Relaxed structures: Fe2Pt3Al

Films of Fe2Pt3Al with (010) faces were cut to different thicknesses. Each has the bulk's composition, and bare surfaces. Indices refer to the conventional cell of the ordered crystal (Cmmm). On the tetragonal axes of the simpler crystal in which Al and Fe aren't told apart, (010) is of the type {110}. The in-plane lattice was held at the bulk's, and all atoms relaxed.

The (010) surface of Fe2Pt3Al (Cmmm), 5.8 Å film, spin-polarized, relaxed in PBEsol:
12
Lattice="7.2459 0 0 0 3.8828 0 0 0 16.9251" pbc="T T F"
Al 3.623 0 6.406
Pt 1.885 1.941 6.57
Pt 5.36 1.941 6.57
Fe 0 0 6.682
Pt 1.863 0 8.463
Pt 5.383 0 8.463
Fe 0 1.941 8.463
Fe 3.623 1.941 8.463
Fe 0 0 10.243
Pt 1.885 1.941 10.356
Pt 5.36 1.941 10.356
Al 3.623 0 10.519

The (010) surface of Fe2Pt3Al (Cmmm), 11.7 Å film, spin-polarized, relaxed in PBEsol:
24
Lattice="7.2459 0 0 0 3.8828 0 0 0 22.7594" pbc="T T F"
Al 3.623 0 6.441
Pt 1.877 1.941 6.571
Pt 5.369 1.941 6.571
Fe 0 0 6.658
Fe 0 1.941 8.393
Fe 3.623 1.941 8.416
Pt 1.812 0 8.489
Pt 5.433 0 8.489
Al 3.623 0 10.333
Fe 0 0 10.418
Pt 1.85 1.941 10.405
Pt 5.396 1.941 10.405
Fe 0 1.941 12.341
Pt 1.85 0 12.354
Pt 5.396 0 12.354
Al 3.623 1.941 12.427
Fe 3.623 0 14.343
Pt 1.812 1.941 14.27
Pt 5.433 1.941 14.27
Fe 0 0 14.367
Fe 0 1.941 16.102
Pt 1.877 0 16.188
Pt 5.369 0 16.188
Al 3.623 1.941 16.318

The (010) surface of Fe2Pt3Al (Cmmm), 17.5 Å film, spin-polarized, relaxed in PBEsol:
36
Lattice="7.2459 0 0 0 3.8828 0 0 0 28.5936" pbc="T T F"
Al 3.623 0 6.436
Pt 1.876 1.941 6.572
Pt 5.37 1.941 6.572
Fe 0 0 6.657
Fe 0 1.941 8.4
Fe 3.623 1.941 8.416
Pt 1.815 0 8.488
Pt 5.431 0 8.488
Al 3.623 0 10.34
Fe 0 0 10.41
Pt 1.856 1.941 10.407
Pt 5.39 1.941 10.407
Fe 0 1.941 12.329
Pt 1.843 0 12.356
Pt 5.403 0 12.356
Al 3.623 1.941 12.45
Fe 0 0 14.297
Fe 3.623 0 14.297
Pt 1.77 1.941 14.297
Pt 5.476 1.941 14.297
Al 3.623 1.941 16.144
Pt 1.843 0 16.238
Pt 5.403 0 16.238
Fe 0 1.941 16.264
Fe 0 0 18.183
Pt 1.856 1.941 18.187
Pt 5.39 1.941 18.187
Al 3.623 0 18.253
Pt 1.815 0 20.105
Pt 5.431 0 20.105
Fe 0 1.941 20.193
Fe 3.623 1.941 20.178
Fe 0 0 21.936
Pt 1.876 1.941 22.022
Pt 5.37 1.941 22.022
Al 3.623 0 22.157
